Relaxed structures: Li2BiSbTe4

In Li2BiSbTe4, one Sb atom in 4 was replaced by Si or Sn. All runs used one cell of 32 atoms, in which the atoms and the lattice relaxed.

Li2BiSbTe4 (P2/m), relaxed in r2SCAN+D3(BJ)+SOC (our DFT code):
{"group": "P2/m", "cell": {"a": 7.445, "b": 4.328, "c": 7.494, "beta": 109.54}, "sites": [["Bi", "1e", 0.5, 0.5, 0], ["Li", "1a", 0, 0, 0], ["Li", "1f", 0, 0.5, 0.5], ["Sb", "1g", 0.5, 0, 0.5], ["Te", "2m", 0.2351, 0, 0.7388], ["Te", "2n", 0.2389, 0.5, 0.2528]]}

Li2BiSbTe4 (P2/m), relaxed in HSE06 (our DFT code):
{"group": "P2/m", "cell": {"a": 7.481, "b": 4.337, "c": 7.512, "beta": 109.42}, "sites": [["Bi", "1e", 0.5, 0.5, 0], ["Li", "1a", 0, 0, 0], ["Li", "1f", 0, 0.5, 0.5], ["Sb", "1g", 0.5, 0, 0.5], ["Te", "2m", 0.2406, 0, 0.7418], ["Te", "2n", 0.2441, 0.5, 0.2542]]}

Li2BiSbTe4 (P2/m), relaxed in rev-vdW-DF2 (CP2K):
{"group": "P2/m", "cell": {"a": 7.515, "b": 4.4, "c": 7.614, "beta": 109.65}, "sites": [["Bi", "1e", 0.5, 0.5, 0], ["Li", "1a", 0, 0, 0], ["Li", "1f", 0, 0.5, 0.5], ["Sb", "1g", 0.5, 0, 0.5], ["Te", "2m", 0.2333, 0, 0.7401], ["Te", "2n", 0.2361, 0.5, 0.2503]]}

Si substituting for Sb in Li2BiSbTe4 (P2/m), 1 in 4, relaxed in r2SCAN (our DFT code):
{"group": "C2/m", "cell": {"a": 17.325, "b": 8.67, "c": 12.255, "beta": 90.09}, "sites": [["Bi", "8j", 0.1232, 0.2477, 0.2473], ["Li", "2c", 0, 0, 0.5], ["Li", "2d", 0, 0.5, 0.5], ["Li", "4i", 0.2481, 0.5, 0.9981], ["Li", "8j", 0.1264, 0.2486, 0.7488], ["Sb", "2b", 0, 0.5, 0], ["Sb", "4i", 0.2495, 0, 0.5011], ["Si", "2a", 0, 0, 0], ["Te", "4i", 0.0055, 0.5, 0.7489], ["Te", "4i", 0.006, 0, 0.7657], ["Te", "4i", 0.245, 0.5, 0.751], ["Te", "4i", 0.2465, 0, 0.7526], ["Te", "8j", 0.1196, 0.2351, 0.9947], ["Te", "8j", 0.1232, 0.2474, 0.5056]]}

Si substituting for Sb in Li2BiSbTe4 (P2/m), 1 in 4, relaxed in PBEsol (our DFT code):
{"group": "C2/m", "cell": {"a": 16.974, "b": 8.566, "c": 12.054, "beta": 90.49}, "sites": [["Bi", "8j", 0.1232, 0.2478, 0.7523], ["Li", "2c", 0, 0, 0.5], ["Li", "2d", 0, 0.5, 0.5], ["Li", "4i", 0.2452, 0.5, 0.0023], ["Li", "8j", 0.1263, 0.2492, 0.2506], ["Sb", "2b", 0, 0.5, 0], ["Sb", "4i", 0.25, 0.5, 0.5014], ["Si", "2a", 0, 0, 0], ["Te", "4i", 0.0078, 0.5, 0.253], ["Te", "4i", 0.0081, 0, 0.2353], ["Te", "4i", 0.2429, 0.5, 0.2478], ["Te", "4i", 0.2443, 0, 0.2454], ["Te", "8j", 0.1209, 0.2335, 0.0075], ["Te", "8j", 0.1215, 0.2482, 0.4922]]}

Si substituting for Sb in Li2BiSbTe4 (P2/m), 1 in 4, relaxed in HSE06 (VASP):
{"group": "C2/m", "cell": {"a": 17.207, "b": 8.595, "c": 12.179, "beta": 90.09}, "sites": [["Bi", "8j", 0.1229, 0.2475, 0.2473], ["Li", "2c", 0, 0, 0.5], ["Li", "2d", 0, 0.5, 0.5], ["Li", "4i", 0.2482, 0.5, 0.0003], ["Li", "8j", 0.1268, 0.248, 0.7491], ["Sb", "2b", 0, 0.5, 0], ["Sb", "4i", 0.2496, 0, 0.5002], ["Si", "2a", 0, 0, 0], ["Te", "4i", 0.006, 0.5, 0.7492], ["Te", "4i", 0.0068, 0, 0.7677], ["Te", "4i", 0.2448, 0.5, 0.7513], ["Te", "4i", 0.2468, 0, 0.752], ["Te", "8j", 0.1189, 0.2339, 0.9943], ["Te", "8j", 0.1233, 0.2465, 0.5059]]}

Si substituting for Sb in Li2BiSbTe4 (P2/m), 1 in 4, relaxed in rev-vdW-DF2 (CP2K):
{"group": "C2/m", "cell": {"a": 17.306, "b": 8.737, "c": 12.295, "beta": 90.55}, "sites": [["Bi", "8j", 0.1234, 0.2476, 0.7527], ["Li", "2c", 0, 0, 0.5], ["Li", "2d", 0, 0.5, 0.5], ["Li", "4i", 0.2438, 0.5, 0.0022], ["Li", "8j", 0.1263, 0.2492, 0.2512], ["Sb", "2b", 0, 0.5, 0], ["Sb", "4i", 0.2496, 0.5, 0.5013], ["Si", "2a", 0, 0, 0], ["Te", "4i", 0.0078, 0.5, 0.254], ["Te", "4i", 0.0083, 0, 0.2381], ["Te", "4i", 0.2424, 0.5, 0.2462], ["Te", "4i", 0.2438, 0, 0.2449], ["Te", "8j", 0.1204, 0.2477, 0.492], ["Te", "8j", 0.1231, 0.2354, 0.0078]]}

Sn substituting for Sb in Li2BiSbTe4 (P2/m), 1 in 4, relaxed in r2SCAN (our DFT code):
{"group": "C2/m", "cell": {"a": 17.384, "b": 8.725, "c": 12.316, "beta": 90.08}, "sites": [["Bi", "8j", 0.1247, 0.2497, 0.7501], ["Li", "2c", 0, 0, 0.5], ["Li", "2d", 0, 0.5, 0.5], ["Li", "4i", 0.2488, 0.5, 0.0011], ["Li", "8j", 0.125, 0.2501, 0.2499], ["Sb", "2b", 0, 0.5, 0], ["Sb", "4i", 0.2499, 0.5, 0.5005], ["Sn", "2a", 0, 0, 0], ["Te", "4i", 0.0039, 0, 0.253], ["Te", "4i", 0.0048, 0.5, 0.2502], ["Te", "4i", 0.2451, 0, 0.2504], ["Te", "4i", 0.2459, 0.5, 0.2499], ["Te", "8j", 0.1243, 0.2525, 0.495], ["Te", "8j", 0.1266, 0.2517, 0.0045]]}

Sn substituting for Sb in Li2BiSbTe4 (P2/m), 1 in 4, relaxed in PBEsol (our DFT code):
{"group": "C2/m", "cell": {"a": 17.019, "b": 8.612, "c": 12.112, "beta": 90.64}, "sites": [["Bi", "8j", 0.1248, 0.2494, 0.7502], ["Li", "2c", 0, 0, 0.5], ["Li", "2d", 0, 0.5, 0.5], ["Li", "4i", 0.2494, 0.5, 0.9995], ["Li", "8j", 0.1248, 0.2492, 0.2493], ["Sb", "2b", 0, 0.5, 0], ["Sb", "4i", 0.2499, 0.5, 0.4999], ["Sn", "2a", 0, 0, 0], ["Te", "4i", 0.0065, 0, 0.2556], ["Te", "4i", 0.0072, 0.5, 0.2522], ["Te", "4i", 0.2428, 0, 0.249], ["Te", "4i", 0.2433, 0.5, 0.2476], ["Te", "8j", 0.1223, 0.2519, 0.4925], ["Te", "8j", 0.1296, 0.2526, 0.0067]]}

Sn substituting for Sb in Li2BiSbTe4 (P2/m), 1 in 4, relaxed in r2SCAN+D3(BJ)+SOC (our DFT code):
{"group": "C2/m", "cell": {"a": 17.182, "b": 8.641, "c": 12.196, "beta": 90.23}, "sites": [["Bi", "8j", 0.1247, 0.2492, 0.7504], ["Li", "2c", 0, 0, 0.5], ["Li", "2d", 0, 0.5, 0.5], ["Li", "4i", 0.2487, 0.5, 0.9998], ["Li", "8j", 0.125, 0.2494, 0.2496], ["Sb", "2b", 0, 0.5, 0], ["Sb", "4i", 0.2493, 0.5, 0.5001], ["Sn", "2a", 0, 0, 0], ["Te", "4i", 0.0066, 0, 0.2546], ["Te", "4i", 0.0072, 0.5, 0.2515], ["Te", "4i", 0.2428, 0, 0.2496], ["Te", "4i", 0.2433, 0.5, 0.2481], ["Te", "8j", 0.1227, 0.2522, 0.4926], ["Te", "8j", 0.1288, 0.2518, 0.0068]]}

Sn substituting for Sb in Li2BiSbTe4 (P2/m), 1 in 4, relaxed in HSE06 (VASP):
{"group": "C2/m", "cell": {"a": 17.258, "b": 8.646, "c": 12.24, "beta": 90.03}, "sites": [["Bi", "8j", 0.1248, 0.2495, 0.75], ["Li", "2c", 0, 0, 0.5], ["Li", "2d", 0, 0.5, 0.5], ["Li", "4i", 0.2489, 0.5, 0.9997], ["Li", "8j", 0.1249, 0.2494, 0.2496], ["Sb", "2b", 0, 0.5, 0], ["Sb", "4i", 0.2493, 0.5, 0.5], ["Sn", "2a", 0, 0, 0], ["Te", "4i", 0.0045, 0, 0.2535], ["Te", "4i", 0.0052, 0.5, 0.2497], ["Te", "4i", 0.2449, 0, 0.2513], ["Te", "4i", 0.2454, 0.5, 0.2494], ["Te", "8j", 0.1243, 0.2528, 0.4949], ["Te", "8j", 0.1272, 0.2528, 0.005]]}

Sn substituting for Sb in Li2BiSbTe4 (P2/m), 1 in 4, relaxed in rev-vdW-DF2 (CP2K):
{"group": "C2/m", "cell": {"a": 17.363, "b": 8.798, "c": 12.358, "beta": 90.79}, "sites": [["Bi", "8j", 0.1249, 0.2497, 0.7502], ["Li", "2c", 0, 0, 0.5], ["Li", "2d", 0, 0.5, 0.5], ["Li", "4i", 0.249, 0.5, 0.9993], ["Li", "8j", 0.1246, 0.2491, 0.2494], ["Sb", "2b", 0, 0.5, 0], ["Sb", "4i", 0.2498, 0.5, 0.4999], ["Sn", "2a", 0, 0, 0], ["Te", "4i", 0.0062, 0, 0.2582], ["Te", "4i", 0.0073, 0.5, 0.2532], ["Te", "4i", 0.2422, 0, 0.2479], ["Te", "4i", 0.2432, 0.5, 0.2468], ["Te", "8j", 0.1215, 0.2528, 0.4923], ["Te", "8j", 0.1308, 0.2534, 0.0069]]}
